Relaxed structures: MgZn2O3

Hydrostatic pressure was applied to MgZn2O3. The atoms and the lattice relaxed at each pressure.

MgZn2O3 (R3), relaxed in PBEsol (VASP):
{"group": "R3", "cell": {"a": 5.633, "c": 15.534}, "sites": [["Mg", "3a", 0, 0, 0.3314], ["Mg", "3a", 0, 0, 0.9991], ["O", "3a", 0, 0, 0.1269], ["O", "3a", 0, 0, 0.4587], ["O", "3a", 0, 0, 0.7945], ["O", "9b", 0.0003, 0.3329, 0.9611], ["Zn", "3a", 0, 0, 0.6659], ["Zn", "9b", 0.0027, 0.3353, 0.167]]}

MgZn2O3 (R3), relaxed in revTPSS (VASP):
{"group": "R3", "cell": {"a": 5.659, "c": 15.533}, "sites": [["Mg", "3a", 0, 0, 0.3313], ["Mg", "3a", 0, 0, 0.9988], ["O", "3a", 0, 0, 0.1266], ["O", "3a", 0, 0, 0.4587], ["O", "3a", 0, 0, 0.7948], ["O", "9b", 0.0003, 0.3352, 0.6282], ["Zn", "3a", 0, 0, 0.6654], ["Zn", "9b", 0.0028, 0.3352, 0.1668]]}

MgZn2O3 (R3), at 5 GPa, relaxed in PBEsol (VASP):
{"group": "R3", "cell": {"a": 5.575, "c": 15.329}, "sites": [["Mg", "3a", 0, 0, 0.3311], ["Mg", "3a", 0, 0, 0.9989], ["O", "3a", 0, 0, 0.1268], ["O", "3a", 0, 0, 0.4586], ["O", "3a", 0, 0, 0.7949], ["O", "9b", 0.0005, 0.3343, 0.628], ["Zn", "3a", 0, 0, 0.6659], ["Zn", "9b", 0.003, 0.3353, 0.1668]]}

MgZn2O3 (R3), at 5 GPa, relaxed in revTPSS (VASP):
{"group": "R3", "cell": {"a": 5.602, "c": 15.308}, "sites": [["Mg", "3a", 0, 0, 0.3309], ["Mg", "3a", 0, 0, 0.9985], ["O", "3a", 0, 0, 0.1267], ["O", "3a", 0, 0, 0.4586], ["O", "3a", 0, 0, 0.7953], ["O", "9b", 0.0003, 0.3353, 0.6286], ["Zn", "3a", 0, 0, 0.6654], ["Zn", "9b", 0.0031, 0.3353, 0.1665]]}

MgZn2O3 (R3), at 10 GPa, relaxed in PBEsol (VASP):
{"group": "R3", "cell": {"a": 5.528, "c": 15.131}, "sites": [["Mg", "3a", 0, 0, 0.0014], ["Mg", "3a", 0, 0, 0.6694], ["O", "3a", 0, 0, 0.2046], ["O", "3a", 0, 0, 0.5416], ["O", "3a", 0, 0, 0.8731], ["O", "9b", 0.001, 0.3338, 0.705], ["Zn", "3a", 0, 0, 0.334], ["Zn", "9b", 0.0012, 0.3312, 0.5001]]}

MgZn2O3 (R3), at 10 GPa, relaxed in revTPSS (VASP):
{"group": "R3", "cell": {"a": 5.565, "c": 15.043}, "sites": [["Mg", "3a", 0, 0, 0.0021], ["Mg", "3a", 0, 0, 0.6701], ["O", "3a", 0, 0, 0.2037], ["O", "3a", 0, 0, 0.5414], ["O", "3a", 0, 0, 0.8728], ["O", "9b", 0.0019, 0.3338, 0.7041], ["Zn", "3a", 0, 0, 0.3348], ["Zn", "9b", 0.0013, 0.331, 0.5008]]}

MgZn2O3 (R3), at 15 GPa, relaxed in PBEsol (VASP):
{"group": "R3", "cell": {"a": 5.492, "c": 14.926}, "sites": [["Mg", "3a", 0, 0, 0.0019], ["Mg", "3a", 0, 0, 0.6701], ["O", "3a", 0, 0, 0.2037], ["O", "3a", 0, 0, 0.5417], ["O", "3a", 0, 0, 0.8729], ["O", "9b", 0.0009, 0.3339, 0.7045], ["Zn", "3a", 0, 0, 0.334], ["Zn", "9b", 0.0014, 0.3309, 0.5005]]}
